Relaxed structures: PbBi2S4

Sheets with different numbers of (0001) layers were taken from layered PbBi2S4, stacked as in the bulk. Indices refer to the conventional cell of the ordered crystal (R-3m). Each sheet stands free in vacuum, and its atoms and in-plane lattice relaxed.

PbBi2S4 (R-3m), relaxed in BEEF-vdW (VASP):
{"group": "R-3m", "cell": {"a": 4.131, "c": 40.331}, "sites": [["Bi", "6c", 0, 0, 0.4249], ["Pb", "3a", 0, 0, 0], ["S", "6c", 0, 0, 0.1263], ["S", "6c", 0, 0, 0.2884]]}

A sheet of PbBi2S4 (R-3m), 1 layer, relaxed in r2SCAN+rVV10 (our DFT code):
7
Lattice="4.0517 0 0 -2.0259 3.5089 0 0 0 23.1909" pbc="T T F"
S 0 0 6.551
Bi 2.026 1.17 7.952
S 0 2.339 9.808
Pb 0 0 11.595
S 2.026 1.17 13.382
Bi 0 2.339 15.239
S 0 0 16.64

A sheet of PbBi2S4 (R-3m), 1 layer, relaxed in rVV10 (our DFT code):
7
Lattice="4.1156 0 0 -2.0578 3.5642 0 0 0 23.1909" pbc="T T F"
S 0 0 6.476
Bi 2.058 1.188 7.898
S 0 2.376 9.786
Pb 0 0 11.595
S 2.058 1.188 13.405
Bi 0 2.376 15.293
S 0 0 16.715

A sheet of PbBi2S4 (R-3m), 1 layer, relaxed in BEEF-vdW (VASP):
7
Lattice="4.1263 0 0 -2.0631 3.5735 0 0 0 23.1909" pbc="T T F"
S 0 0 6.496
Bi 2.063 1.191 7.897
S 0 2.382 9.781
Pb 0 0 11.595
S 2.063 1.191 13.409
Bi 0 2.382 15.294
S 0 0 16.695

A sheet of PbBi2S4 (R-3m), 2 layers, relaxed in r2SCAN+rVV10 (our DFT code):
14
Lattice="4.056 0 0 -2.028 3.5126 0 0 0 35.9572" pbc="T T F"
S 0 0 6.517
Bi 2.028 1.171 7.915
S 0 2.342 9.771
Pb 0 0 11.555
S 2.028 1.171 13.341
Bi 0 2.342 15.194
S 0 0 16.593
S 2.028 1.171 19.364
Bi 0 2.342 20.764
S 0 0 22.617
Pb 2.028 1.171 24.402
S 0 2.342 26.187
Bi 0 0 28.042
S 2.028 1.171 29.44

A sheet of PbBi2S4 (R-3m), 2 layers, relaxed in rVV10 (our DFT code):
14
Lattice="4.1241 0 0 -2.062 3.5715 0 0 0 35.9572" pbc="T T F"
S 0 0 6.482
Bi 2.062 1.191 7.899
S 0 2.381 9.784
Pb 0 0 11.588
S 2.062 1.191 13.394
Bi 0 2.381 15.272
S 0 0 16.695
S 2.062 1.191 19.262
Bi 0 2.381 20.685
S 0 0 22.563
Pb 2.062 1.191 24.369
S 0 2.381 26.173
Bi 0 0 28.058
S 2.062 1.191 29.475

A sheet of PbBi2S4 (R-3m), 2 layers, relaxed in BEEF-vdW (VASP):
14
Lattice="4.1275 0 0 -2.0638 3.5745 0 0 0 35.9572" pbc="T T F"
S 0 0 6.14
Bi 2.064 1.192 7.54
S 0 2.383 9.425
Pb 0 0 11.24
S 2.064 1.192 13.054
Bi 0 2.383 14.939
S 0 0 16.339
S 2.064 1.192 19.618
Bi 0 2.383 21.019
S 0 0 22.903
Pb 2.064 1.192 24.717
S 0 2.383 26.532
Bi 0 0 28.418
S 2.064 1.192 29.817
